Relaxed structures: Hg3Zn3Se2Te4

One point defect at a time was put into Hg3Zn3Se2Te4: Se vacancy (site 1 of 2); Se-on-Te antisite (next to 3 Hg and 1 Zn); Hg vacancy (site 2 of 3). The perfect cell has 36 atoms. Its lattice was held, and the atoms relaxed.

Hg3Zn3Se2Te4 (Cm), relaxed in r2SCAN:
{"group": "Cm", "cell": {"a": 16.165, "b": 4.363, "c": 10.537, "beta": 105.99}, "sites": [["Hg", "2a", 0.1069, 0, 0.2582], ["Hg", "2a", 0.2266, 0.5, 0.9321], ["Hg", "2a", 0.3831, 0, 0.2718], ["Se", "2a", 0.0688, 0.5, 0.7453], ["Se", "2a", 0.1834, 0, 0.5149], ["Te", "2a", 0.009, 0.5, 0.1346], ["Te", "2a", 0.2227, 0, 0.0927], ["Te", "2a", 0.3595, 0.5, 0.8097], ["Te", "2a", 0.4019, 0.5, 0.4472], ["Zn", "2a", 0.0586, 0, 0.6188], ["Zn", "2a", 0.2716, 0.5, 0.5577], ["Zn", "2a", 0.458, 0, 0.8669]]}

Hg3Zn3Se2Te4 (Cm), relaxed in PBEsol:
{"group": "Cm", "cell": {"a": 16.041, "b": 4.331, "c": 10.435, "beta": 105.86}, "sites": [["Hg", "2a", 0.1098, 0, 0.2572], ["Hg", "2a", 0.2228, 0.5, 0.9296], ["Hg", "2a", 0.3859, 0, 0.2727], ["Se", "2a", 0.0676, 0.5, 0.7448], ["Se", "2a", 0.1832, 0, 0.5149], ["Te", "2a", 0.0107, 0.5, 0.1348], ["Te", "2a", 0.2249, 0, 0.0942], ["Te", "2a", 0.3583, 0.5, 0.8109], ["Te", "2a", 0.4015, 0.5, 0.4471], ["Zn", "2a", 0.0581, 0, 0.618], ["Zn", "2a", 0.2706, 0.5, 0.558], ["Zn", "2a", 0.4566, 0, 0.8678]]}

Hg3Zn3Se2Te4 (Cm), relaxed in r2SCAN+rVV10:
{"group": "Cm", "cell": {"a": 16.004, "b": 4.336, "c": 10.496, "beta": 106.36}, "sites": [["Hg", "2a", 0.1039, 0, 0.2632], ["Hg", "2a", 0.2323, 0.5, 0.9343], ["Hg", "2a", 0.3777, 0, 0.2679], ["Se", "2a", 0.0711, 0.5, 0.745], ["Se", "2a", 0.1847, 0, 0.5174], ["Te", "2a", 0.007, 0.5, 0.1353], ["Te", "2a", 0.2162, 0, 0.0883], ["Te", "2a", 0.3625, 0.5, 0.8094], ["Te", "2a", 0.4016, 0.5, 0.445], ["Zn", "2a", 0.0589, 0, 0.6196], ["Zn", "2a", 0.2725, 0.5, 0.5567], ["Zn", "2a", 0.4616, 0, 0.8678]]}

A neutral Se vacancy (site 1 of 2) in Hg3Zn3Se2Te4 (Cm), 36-atom cell, relaxed in r2SCAN:
35
Lattice="-8.0824 6.5441 0.0228 8.0824 6.5441 -0.0228 2.8745 0 -10.1373" pbc="T T T"
Te 6.384 4.737 -9.408
Te 6.384 8.351 -9.408
Te -1.842 6.544 -9.102
Te 2.664 2.216 -8.746
Te 2.664 10.872 -8.746
Te 2.82 6.544 -8.527
Hg 4.322 4.182 -7.66
Hg 4.322 8.907 -7.66
Hg -4.299 6.544 -7.469
Hg 0.186 2.168 -7.378
Hg 0.332 6.544 -7.399
Hg 0.186 10.92 -7.378
Te 0.019 4.367 -5.569
Te 8.092 6.544 -5.555
Te 0.019 8.721 -5.569
Se 4.401 4.275 -4.944
Se -3.699 6.544 -4.877
Se 4.401 8.813 -4.944
Zn -2.414 4.396 -4.393
Zn -2.414 8.693 -4.393
Zn 5.75 6.544 -4.289
Zn 2.13 3.73 -4.176
Zn 2.13 9.358 -4.176
Zn -6.02 6.544 -3.758
Se 1.911 2.075 -2.438
Se 1.911 11.013 -2.438
Hg 1.946 6.544 -2.083
Te -1.664 4.341 -1.856
Te -1.664 8.747 -1.856
Te 6.123 6.544 -1.73
Zn -0.329 2.037 -1.352
Zn -0.329 11.051 -1.352
Zn -0.65 6.544 -0.903
Hg -4.07 4.243 -0.361
Hg -4.07 8.845 -0.361

A neutral Se vacancy (site 1 of 2) in Hg3Zn3Se2Te4 (Cm), 36-atom cell, relaxed in PBEsol:
35
Lattice="-8.0205 6.4959 0.0108 8.0205 6.4959 -0.0108 2.8376 0 -10.0416" pbc="T T T"
Te 6.343 4.734 -9.323
Te 6.343 8.258 -9.323
Te -1.829 6.496 -9.041
Te 2.641 2.201 -8.666
Te 2.641 10.791 -8.666
Te 2.779 6.496 -8.46
Hg 4.263 4.185 -7.605
Hg 4.263 8.807 -7.605
Hg -4.228 6.496 -7.436
Hg 0.193 2.139 -7.304
Hg 0.307 6.496 -7.323
Hg 0.193 10.853 -7.304
Te 0.005 4.332 -5.532
Te 8.011 6.496 -5.481
Te 0.005 8.66 -5.532
Se 4.364 4.256 -4.909
Se -3.678 6.496 -4.851
Se 4.364 8.736 -4.909
Zn -2.407 4.358 -4.36
Zn -2.407 8.634 -4.36
Zn 5.664 6.496 -4.236
Zn 2.104 3.721 -4.13
Zn 2.104 9.271 -4.13
Zn -5.973 6.496 -3.749
Se 1.887 2.057 -2.404
Se 1.887 10.935 -2.404
Te -1.661 4.307 -1.841
Hg 2.024 6.496 -1.816
Te -1.661 8.685 -1.841
Te 6.025 6.496 -1.677
Zn -0.353 2.023 -1.335
Zn -0.353 10.969 -1.335
Zn -0.584 6.496 -0.95
Hg -4.084 4.197 -0.406
Hg -4.084 8.795 -0.406

A neutral Se vacancy (site 1 of 2) in Hg3Zn3Se2Te4 (Cm), 36-atom cell, relaxed in r2SCAN+rVV10:
35
Lattice="-8.0018 6.5046 0.0557 8.0018 6.5046 -0.0557 2.8871 0 -10.0913" pbc="T T T"
Te 6.347 4.722 -9.423
Te 6.347 8.287 -9.423
Te -1.848 6.505 -9.073
Te 2.674 2.22 -8.698
Te 2.674 10.789 -8.698
Te 2.843 6.505 -8.464
Hg 4.353 4.158 -7.611
Hg 4.353 8.852 -7.611
Hg -4.275 6.505 -7.371
Hg 0.335 6.505 -7.414
Hg 0.206 2.144 -7.343
Hg 0.206 10.866 -7.343
Te 0.02 4.353 -5.561
Te 8.009 6.505 -5.55
Te 0.02 8.656 -5.561
Se 4.373 4.263 -4.917
Se 4.373 8.746 -4.917
Se -3.649 6.505 -4.81
Zn -2.37 4.366 -4.355
Zn -2.37 8.643 -4.355
Zn 5.679 6.505 -4.281
Zn 2.104 3.737 -4.145
Zn 2.104 9.272 -4.145
Zn -5.951 6.505 -3.706
Se 1.908 2.069 -2.425
Se 1.908 10.94 -2.425
Hg 1.977 6.505 -2.161
Te -1.61 4.32 -1.834
Te -1.61 8.689 -1.834
Te 6.043 6.505 -1.725
Zn -0.313 2.016 -1.331
Zn -0.313 10.993 -1.331
Zn -0.573 6.505 -0.891
Hg -3.996 4.225 -0.341
Hg -3.996 8.784 -0.341

A neutral Se-on-Te antisite (next to 3 Hg and 1 Zn) in Hg3Zn3Se2Te4 (Cm), 36-atom cell, relaxed in r2SCAN:
36
Lattice="-8.0824 6.5441 0.0228 8.0824 6.5441 -0.0228 2.8745 0 -10.1373" pbc="T T T"
Te 6.214 4.385 -9.19
Te -1.788 6.544 -9.173
Te 6.214 8.704 -9.19
Te 2.63 2.191 -8.772
Se 2.672 6.544 -8.774
Te 2.63 10.898 -8.772
Hg 3.838 4.416 -7.585
Hg -4.15 6.544 -7.555
Hg 3.838 8.672 -7.585
Hg 0.359 6.544 -7.437
Hg 0.211 2.18 -7.349
Hg 0.211 10.909 -7.349
Te 0.021 4.392 -5.612
Te 8.078 6.544 -5.606
Te 0.021 8.696 -5.612
Se 4.34 4.372 -4.958
Se 4.34 8.716 -4.958
Se -3.729 6.544 -4.922
Zn -2.414 4.378 -4.475
Zn 5.633 6.544 -4.504
Zn -2.414 8.71 -4.475
Zn 2.037 4.381 -3.854
Zn 2.037 8.707 -3.854
Zn -6.035 6.544 -3.847
Se 1.825 2.186 -2.587
Se 1.825 10.903 -2.587
Se 1.796 6.544 -2.533
Te 6.35 6.544 -1.955
Te -1.74 4.376 -1.902
Te -1.74 8.712 -1.902
Zn -0.321 2.191 -1.345
Zn -0.321 10.897 -1.345
Zn -0.318 6.544 -1.176
Hg -4.27 4.338 -0.685
Hg 3.852 6.544 -0.723
Hg -4.27 8.75 -0.685

A neutral Se-on-Te antisite (next to 3 Hg and 1 Zn) in Hg3Zn3Se2Te4 (Cm), 36-atom cell, relaxed in PBEsol:
36
Lattice="-8.0205 6.4959 0.0108 8.0205 6.4959 -0.0108 2.8376 0 -10.0416" pbc="T T T"
Te 6.167 4.355 -9.088
Te -1.777 6.496 -9.087
Te 6.167 8.637 -9.088
Te 2.62 2.172 -8.686
Se 2.646 6.496 -8.681
Te 2.62 10.82 -8.686
Hg 3.818 4.393 -7.516
Hg -4.103 6.496 -7.489
Hg 3.818 8.598 -7.516
Hg 0.357 6.496 -7.359
Hg 0.225 2.163 -7.284
Hg 0.225 10.828 -7.284
Te 0.009 4.357 -5.564
Te 0.009 8.635 -5.564
Te 8.006 6.496 -5.549
Se 4.299 4.339 -4.91
Se -3.706 6.496 -4.881
Se 4.299 8.653 -4.91
Zn 5.572 6.496 -4.458
Zn -2.416 4.339 -4.438
Zn -2.416 8.653 -4.438
Zn 2.016 4.349 -3.821
Zn -5.995 6.496 -3.826
Zn 2.016 8.643 -3.821
Se 1.8 2.17 -2.564
Se 1.8 10.822 -2.564
Se 1.769 6.496 -2.51
Te -1.74 4.343 -1.879
Te 6.289 6.496 -1.923
Te -1.74 8.649 -1.879
Zn -0.333 2.173 -1.323
Zn -0.333 10.819 -1.323
Zn -0.333 6.496 -1.157
Hg -4.267 4.305 -0.7
Hg 3.792 6.496 -0.732
Hg -4.267 8.687 -0.7

A neutral Se-on-Te antisite (next to 3 Hg and 1 Zn) in Hg3Zn3Se2Te4 (Cm), 36-atom cell, relaxed in r2SCAN+rVV10:
36
Lattice="-8.0018 6.5046 0.0557 8.0018 6.5046 -0.0557 2.8871 0 -10.0913" pbc="T T T"
Te 6.109 4.359 -9.198
Te 6.109 8.65 -9.198
Te -1.8 6.505 -9.141
Te 2.612 2.178 -8.727
Se 2.667 6.505 -8.725
Te 2.612 10.831 -8.727
Hg 3.778 4.388 -7.506
Hg -4.123 6.505 -7.458
Hg 3.778 8.621 -7.506
Hg 0.341 6.505 -7.429
Hg 0.175 2.168 -7.342
Hg 0.175 10.841 -7.342
Te 0.043 4.366 -5.598
Te 8.02 6.505 -5.629
Te 0.043 8.643 -5.598
Se 4.327 4.344 -4.924
Se -3.664 6.505 -4.86
Se 4.327 8.665 -4.924
Zn 5.612 6.505 -4.51
Zn -2.359 4.352 -4.45
Zn -2.359 8.657 -4.45
Zn 2.033 4.355 -3.832
Zn -5.958 6.505 -3.797
Zn 2.033 8.654 -3.832
Se 1.845 2.171 -2.585
Se 1.845 10.838 -2.585
Se 1.816 6.505 -2.528
Te 6.337 6.505 -1.973
Te -1.676 4.352 -1.888
Te -1.676 8.657 -1.888
Zn -0.267 2.18 -1.328
Zn -0.267 10.829 -1.328
Zn -0.265 6.505 -1.16
Hg -4.157 4.31 -0.653
Hg 3.89 6.505 -0.717
Hg -4.157 8.7 -0.653

A neutral Hg vacancy (site 2 of 3) in Hg3Zn3Se2Te4 (Cm), 36-atom cell, relaxed in r2SCAN:
35
Lattice="-8.0824 6.5441 0.0228 8.0824 6.5441 -0.0228 2.8745 0 -10.1373" pbc="T T T"
Te 6.343 8.708 -9.164
Te -1.74 6.561 -9.142
Te 5.941 4.363 -9.032
Te 2.827 2.501 -8.76
Te 2.827 6.224 -8.76
Te 2.64 10.907 -8.752
Hg 3.898 8.586 -7.665
Hg -4.185 6.684 -7.642
Hg 0.438 2.219 -7.359
Hg 0.438 6.507 -7.359
Hg 0.151 10.907 -7.409
Te 0.01 4.363 -5.562
Te 8.063 6.564 -5.636
Te -0.019 8.706 -5.613
Se 4.319 4.363 -5.017
Se -3.754 6.569 -4.971
Se 4.329 8.701 -4.993
Zn -2.489 4.363 -4.523
Zn 5.565 6.442 -4.482
Zn -2.518 8.828 -4.459
Zn -6.032 6.56 -3.871
Zn 2.05 8.709 -3.894
Zn 2.155 4.363 -3.845
Se 1.798 2.172 -2.556
Se 1.798 6.553 -2.556
Se 1.789 10.907 -2.602
Te -1.793 4.363 -1.961
Te 6.308 6.553 -1.914
Te -1.774 8.717 -1.891
Zn -0.345 2.195 -1.273
Zn -0.345 6.531 -1.273
Zn -0.356 10.907 -1.338
Hg -4.315 4.363 -0.73
Hg 3.804 6.386 -0.658
Hg -4.278 8.883 -0.636

A neutral Hg vacancy (site 2 of 3) in Hg3Zn3Se2Te4 (Cm), 36-atom cell, relaxed in PBEsol:
35
Lattice="-8.0205 6.4959 0.0108 8.0205 6.4959 -0.0108 2.8376 0 -10.0416" pbc="T T T"
Te -1.727 6.51 -9.051
Te 6.294 8.647 -9.061
Te 5.842 4.331 -8.92
Te 2.823 2.52 -8.67
Te 2.823 6.141 -8.67
Te 2.597 10.826 -8.666
Hg -4.164 6.634 -7.599
Hg 3.857 8.524 -7.61
Hg 0.44 2.21 -7.29
Hg 0.44 6.452 -7.29
Hg 0.12 10.826 -7.34
Te 7.997 6.52 -5.576
Te -0.023 8.637 -5.565
Te 0.012 4.331 -5.502
Se 4.289 4.331 -5.001
Se 4.295 8.634 -4.956
Se -3.726 6.523 -4.946
Zn -2.479 4.331 -4.493
Zn 5.521 6.401 -4.434
Zn -2.499 8.756 -4.423
Zn -5.987 6.511 -3.85
Zn 2.034 8.646 -3.861
Zn 2.148 4.331 -3.808
Se 1.771 10.826 -2.578
Se 1.783 2.157 -2.531
Se 1.783 6.504 -2.531
Te -1.789 4.331 -1.944
Te 6.246 6.506 -1.877
Te -1.774 8.651 -1.866
Zn -0.352 2.181 -1.252
Zn -0.352 6.48 -1.252
Zn -0.365 10.826 -1.32
Hg -4.303 4.331 -0.732
Hg 3.745 6.344 -0.641
Hg -4.275 8.813 -0.63

A neutral Hg vacancy (site 2 of 3) in Hg3Zn3Se2Te4 (Cm), 36-atom cell, relaxed in r2SCAN+rVV10:
35
Lattice="-8.0018 6.5046 0.0557 8.0018 6.5046 -0.0557 2.8871 0 -10.0913" pbc="T T T"
Te -1.707 6.527 -9.093
Te 6.295 8.65 -9.149
Te 5.889 4.336 -8.983
Te 2.847 2.51 -8.707
Te 2.847 6.163 -8.707
Te 2.653 10.841 -8.714
Hg -4.125 6.65 -7.565
Hg 3.877 8.527 -7.621
Hg 0.193 10.841 -7.363
Hg 0.461 2.205 -7.331
Hg 0.461 6.468 -7.331
Te 7.996 6.53 -5.641
Te -0.006 8.648 -5.586
Te 0.019 4.336 -5.54
Se 4.278 4.336 -5.054
Se 4.303 8.647 -4.973
Se -3.698 6.53 -4.917
Zn -2.45 4.336 -4.496
Zn 5.52 6.399 -4.496
Zn -2.482 8.778 -4.44
Zn 2.042 8.653 -3.871
Zn 2.144 4.336 -3.839
Zn -5.96 6.524 -3.816
Se 1.786 10.841 -2.601
Se 1.797 2.164 -2.548
Se 1.797 6.509 -2.548
Te -1.756 4.336 -1.945
Te 6.258 6.513 -1.933
Te -1.744 8.664 -1.877
Zn -0.323 2.182 -1.253
Zn -0.323 6.491 -1.253
Zn -0.334 10.841 -1.33
Hg -4.246 4.336 -0.704
Hg 3.791 6.327 -0.656
Hg -4.211 8.85 -0.6
